Computed properties of Zr6NbN7 (R-3m)

The starting structure is that of ZrN (Fm-3m), with 1/7 of the Zr replaced by Nb in one ordered arrangement.

How was it computed?
We optimised the atoms and lattice with plane-wave PBEsol in Quantum ESPRESSO, keeping the symmetry. For comparison we relaxed it with the machine-learned potential MACE-MPA-0.

Computing times, on virtual CPUs of a shared server
Method | k-points | One run
PBEsol (Quantum ESPRESSO) | 11×11×11 | 2.7 min on 16 CPUs
rSCAN (VASP) | 11×11×11 | not given
MACE-MPA-0 | n/a | under 1 s on 1 CPU
One run is the wall time to compute the 14-atom cell from scratch, at fixed geometry with those k-points, plus any analysis of its bands, orbitals and charges, which differs between methods.

The density of states is a broadened average over interpolated bands, and can be 20% or more from the value at the Fermi level itself. The k-mesh alone can make changes of about 3% in the density of states, so its trend here is hardly resolved.

Where are the atoms?
data_Zr6NbN7
_symmetry_space_group_name_H-M 'R-3m'
_symmetry_Int_Tables_number 166
_cell_length_a 3.202
_cell_length_b 3.202
_cell_length_c 54.784
_cell_angle_alpha 90
_cell_angle_beta 90
_cell_angle_gamma 120
loop_
_atom_site_label
_atom_site_fract_x
_atom_site_fract_y
_atom_site_fract_z
N1 0 0 0.2148
N2 0 0 0.0701
N3 0 0 0.3559
N4 0 0 0.5
Zr1 0 0 0.4279
Zr2 0 0 0.2872
Zr3 0 0 0.1425
Nb1 0 0 0

What does the calculation predict?
Method | Formation energy (eV/atom) | Volume per atom (Å³) | Bulk modulus (GPa) | Density of states within 0.4 eV of E_F (states/eV per atom)
PBEsol | −1.863 | 11.58 | n/a | 0.33
MACE-MPA-0 | −1.637 | 12.05 | 256 | n/a

It has no band gap in PBEsol, and the states at the Fermi level are mainly Zr d.

What is known of its stability?
At 0 K, MACE-MPA-0 finds it unstable, with imaginary vibration in a supercell of 56 atoms (down to 86i cm⁻¹).